Bi3VTaO9 (P21)

The starting structure is that of Bi3TiNbO9 (P21), with Ti replaced by V, and Nb replaced by Ta.

VASP relaxed the atoms and the lattice in PBE+U, with PBE PAW potentials (O, V_pv, Ta_pv, Bi), a 520 eV cutoff, Gaussian smearing of 0.05 eV, U = 3.25 eV on V d and 4×4×2 k-points along the computed cell's own vectors. r2SCAN was run once at that geometry, with no U, from the same starting spins. The spins are collinear and spin–orbit coupling is left out, so no moment has an orbital part. An atom's moment is the part within a sphere round it, so the atoms' moments needn't add up to the cell's. In a test, such moments on V to Ni lay typically 0.2 to 0.4 μB from measured ordered moments. In a test, a search of spin orders like the one below ended with antiparallel spins for three in four known antiferromagnets, and with parallel ones for seven in eight ferromagnets.

Computing times, on virtual CPUs of a shared Intel Xeon server
Method | k-points | Work | Runs | Total CPU time
PBE+U (VASP) | 4×4×2 | 1 cell of 28 atoms, relaxed | 3 | 1.9 h
r2SCAN (VASP) | 4×4×2 | 1 cell of 28 atoms, fixed geometry | 1 | 87 min
A total includes any relaxation, mostly from another method's geometry, and further runs for band edges, spin states, other properties or references, whose cells and meshes can differ.

The PBE+U formation energy is against the pure elements, each relaxed by the same method but with no U on V. It includes the fitted corrections of Wang et al. (2021) that the Materials Project uses: −0.687 eV for each O and −1.700 eV for each V. In a test on known compounds, such values lay typically 0.05 eV per atom from measured enthalpies, and over 0.18 in one case of ten. It doesn't show whether the crystal is stable against other compounds.

The crystal is monoclinic, P21 (No. 4), with a = 5.504 Å, b = 5.551 Å, c = 12.842 Å, β = 102.0°. These and the sites are of the conventional cell, and the computed one has 28 atoms.

Element | Site | Position | Spin moment in PBE+U (μB) | Spin moment in r2SCAN (μB)
O | 2a | 0.3227, 0.0595, 0.3037 | −0.07 | −0.09
O | 2a | 0.0146, 0.0634, 0.6860 | 0.00 | 0.00
O | 2a | 0.3260, 0.0868, 0.0024 | −0.01 | −0.01
O | 2a | 0.0310, 0.2895, 0.1237 | 0.00 | 0.00
O | 2a | 0.0879, 0.7877, 0.1218 | 0.00 | 0.01
O | 2a | 0.5461, 0.3518, 0.1750 | 0.00 | 0.00
O | 2a | 0.3691, 0.3558, 0.8278 | 0.00 | 0.01
O | 2a | 0.7362, 0.2413, 0.4978 | 0.00 | 0.00
O | 2a | 0.2422, 0.2397, 0.5013 | 0.00 | 0.00
V | 2a | 0.3300, 0.0553, 0.1678 | 1.02 | 1.00
Ta | 2a | 0.1770, 0.0557, 0.8314 | 0.01 | 0.02
Bi | 2a | 0.7608, 0.0079, 0.0022 | 0.01 | 0.01
Bi | 2a | 0.0255, 0.4628, 0.6019 | 0.00 | 0.00
Bi | 2a | 0.4218, 0.4692, 0.3975 | 0.00 | 0.00

Net spin moment of the 28-atom cell: PBE+U gives 2.00 μB, r2SCAN gives 2.01 μB
Formation energy: PBE+U gives −2.298 eV/atom
Volume: PBE+U gives 13.71 Å³ per atom

In PBE+U the state given has parallel spins, and a gap at the computed k-points. Its spins started with sizes of 3 μB on V. The crystal was first relaxed from a start with parallel spins, and one other pattern of signs was then tried at that geometry. The first state is the one given. The other had antiparallel spins that cancel, and lay within 1 meV per atom of V of it, above or below. So small a difference leaves the true order open. The relaxation kept the symmetry of the atoms and their starting spins. Any distortions of under 0.02 Å were then averaged out.